Relaxed structures: In3SbTe2

In In3SbTe2, a fraction x of the Sb atoms was replaced by Bi. Every composition used one cell of 12 atoms with 2 of these sites, and the atoms and the lattice relaxed.

In3SbTe2 (C2/m), relaxed in PBEsol (our DFT code):
{"group": "C2/m", "cell": {"a": 7.483, "b": 4.331, "c": 10.546, "beta": 90.11}, "sites": [["In", "2a", 0, 0, 0], ["In", "4i", 0.1666, 0.5, 0.6554], ["Sb", "2c", 0, 0, 0.5], ["Te", "4i", 0.1667, 0.5, 0.1691]]}

In3SbTe2 (C2/m), relaxed in OFR2 (VASP):
{"group": "C2/m", "cell": {"a": 7.485, "b": 4.329, "c": 10.549, "beta": 90.09}, "sites": [["In", "2a", 0, 0, 0], ["In", "4i", 0.1666, 0.5, 0.6551], ["Sb", "2c", 0, 0, 0.5], ["Te", "4i", 0.1667, 0.5, 0.1688]]}

In3SbTe2 (C2/m), relaxed in r2SCAN (our DFT code):
{"group": "C2/m", "cell": {"a": 7.562, "b": 4.372, "c": 10.663, "beta": 90.07}, "sites": [["In", "2a", 0, 0, 0], ["In", "4i", 0.1666, 0.5, 0.6544], ["Sb", "2c", 0, 0, 0.5], ["Te", "4i", 0.1667, 0.5, 0.1687]]}

In6BiSbTe4 (C2/m), relaxed in OFR2 (VASP):
{"group": "C2/m", "cell": {"a": 22.488, "b": 4.346, "c": 7.53, "beta": 109.56}, "sites": [["Bi", "2a", 0, 0, 0], ["In", "4i", 0.0786, 0, 0.4179], ["In", "4i", 0.0803, 0.5, 0.907], ["In", "4i", 0.2493, 0, 0.2536], ["Sb", "2d", 0, 0.5, 0.5], ["Te", "4i", 0.1652, 0.5, 0.3324], ["Te", "4i", 0.1663, 0, 0.8322]]}

In6BiSbTe4 (C2/m), relaxed in r2SCAN (our DFT code):
{"group": "C2/m", "cell": {"a": 22.723, "b": 4.394, "c": 7.614, "beta": 109.57}, "sites": [["Bi", "2a", 0, 0, 0], ["In", "4i", 0.0781, 0, 0.4178], ["In", "4i", 0.08, 0.5, 0.9066], ["In", "4i", 0.2491, 0, 0.2539], ["Sb", "2d", 0, 0.5, 0.5], ["Te", "4i", 0.1652, 0.5, 0.3325], ["Te", "4i", 0.166, 0, 0.8319]]}

In3BiTe2 (C2/m), relaxed in PBEsol (our DFT code):
{"group": "C2/m", "cell": {"a": 7.519, "b": 4.343, "c": 10.791, "beta": 90.06}, "sites": [["Bi", "2c", 0, 0, 0.5], ["In", "2a", 0, 0, 0], ["In", "4i", 0.1667, 0.5, 0.666], ["Te", "4i", 0.1667, 0.5, 0.1675]]}
